Computed properties of ScInN2 (P-3m1)

The starting structure is that of ScN (Fm-3m), with 1/2 of the Sc replaced by In in one ordered arrangement.

Method
VASP relaxed the cell in PBEsol, with PBE PAW potentials (N, Sc_sv, In_d), a 520 eV cutoff, Gaussian smearing of 0.02 eV. That geometry also served for G0W0@PBEsol (VASP). A copy was also relaxed with the machine-learned potential MACE-MPA-0.

Computing times, on virtual CPUs of a shared server
Method | k-points | One run
PBEsol (VASP) | 9×9×2 | not given
r2SCAN (GPAW) | 9×9×2 | 12 min on 8 CPUs
HSE06 (VASP) | 5×5×1 | not given
G0W0@PBEsol (VASP) | 4×4×1 | not given
MACE-MPA-0 | n/a | under 1 s on 1 CPU
One run is the wall time to compute the 12-atom cell from scratch, at fixed geometry with those k-points, plus any analysis of its bands, orbitals and charges, which differs between methods.

The G0W0@PBEsol gap is rough, as its k-mesh is coarse.

Structure
The crystal is trigonal (P-3m1). Its primitive cell in extended XYZ format, in Å:
12
Lattice="3.2324 0 0 -1.6162 2.7993 0 0 0 15.7477" pbc="T T T"
N 0 0 3.795
N 0 1.866 6.515
N 1.616 0.933 9.233
N 0 0 11.953
N 0 1.866 14.468
N 1.616 0.933 1.28
Sc 0 1.866 2.564
Sc 1.616 0.933 13.184
Sc 0 0 0
In 1.616 0.933 5.159
In 0 0 7.874
In 0 1.866 10.589

Sc has 6 N at 2.24 to 2.27 Å; In has 6 N at 2.31 Å.

Properties
Property | Method and value
Band gap (eV) | PBEsol gives 0.63, G0W0@PBEsol gives 1.63
Formation energy (eV/atom) | PBEsol gives −0.961, MACE-MPA-0 gives −0.822
Volume per atom (Å³) | PBEsol gives 11.87, MACE-MPA-0 gives 12.28
Bulk modulus (GPa) | PBEsol gives 196, MACE-MPA-0 gives 169
Harmonic-mean electron mass (m_e) | PBEsol gives 0.384
Harmonic-mean hole mass (m_e) | PBEsol gives 0.40

In PBEsol the gap is indirect; the valence edge is mainly N p; the conduction edge is mainly Sc d. Local-orbital LDA in the program SIESTA disagrees on the formation energy, giving −1.395 eV/atom.

Stability
At 0 K, PBEsol finds no imaginary vibration at the zone centre.